Relaxed structures: PdNi6In5

Biaxial strain was applied to PdNi6In5 in the (001) plane. Positive strain is tensile. Indices refer to the conventional cell of the ordered crystal (Imm2). On the hexagonal axes of the simpler crystal in which Pd and In aren't told apart, (001) is of the type {10-10}. The atoms and the rest of the lattice relaxed, so that the only stress is the imposed one.

PdNi6In5 (Imm2), -1% biaxial strain in the (001) plane, relaxed in PBEsol (VASP):
{"group": "Imm2", "cell": {"a": 5.061, "b": 8.548, "c": 8.96}, "sites": [["In", "2a", 0, 0, 0.6437], ["In", "2b", 0, 0.5, 0.3376], ["In", "2b", 0, 0.5, 0.6876], ["In", "4d", 0, 0.2508, 0.9986], ["Ni", "4d", 0, 0.2579, 0.5001], ["Ni", "8e", 0.2461, 0.2544, 0.2499], ["Pd", "2a", 0, 0, 0.3342]]}

PdNi6In5 (Imm2), +1% biaxial strain in the (001) plane, relaxed in PBEsol (VASP):
{"group": "Imm2", "cell": {"a": 5.163, "b": 8.72, "c": 8.804}, "sites": [["In", "2a", 0, 0, 0.6411], ["In", "2b", 0, 0.5, 0.3337], ["In", "2b", 0, 0.5, 0.6932], ["In", "4d", 0, 0.2419, 0.0011], ["Ni", "4d", 0, 0.2584, 0.4996], ["Ni", "8e", 0.2482, 0.2554, 0.251], ["Pd", "2a", 0, 0, 0.3267]]}

PdNi6In5 (Imm2), +2% biaxial strain in the (001) plane, relaxed in PBEsol (VASP):
{"group": "Imm2", "cell": {"a": 5.214, "b": 8.807, "c": 8.723}, "sites": [["In", "2a", 0, 0, 0.6389], ["In", "2b", 0, 0.5, 0.3316], ["In", "2b", 0, 0.5, 0.6964], ["In", "4d", 0, 0.2362, 0.0027], ["Ni", "4d", 0, 0.259, 0.4996], ["Ni", "8e", 0.2497, 0.2561, 0.2517], ["Pd", "2a", 0, 0, 0.3216]]}

PdNi6In5 (Imm2), +2% biaxial strain in the (001) plane, other dimensions held, relaxed in PBEsol (VASP):
{"group": "Imm2", "cell": {"a": 5.214, "b": 8.807, "c": 8.881}, "sites": [["In", "2a", 0, 0, 0.6406], ["In", "2b", 0, 0.5, 0.3338], ["In", "2b", 0, 0.5, 0.6937], ["In", "4d", 0, 0.2426, 0.001], ["Ni", "4d", 0, 0.2583, 0.4995], ["Ni", "8e", 0.2479, 0.2553, 0.251], ["Pd", "2a", 0, 0, 0.327]]}
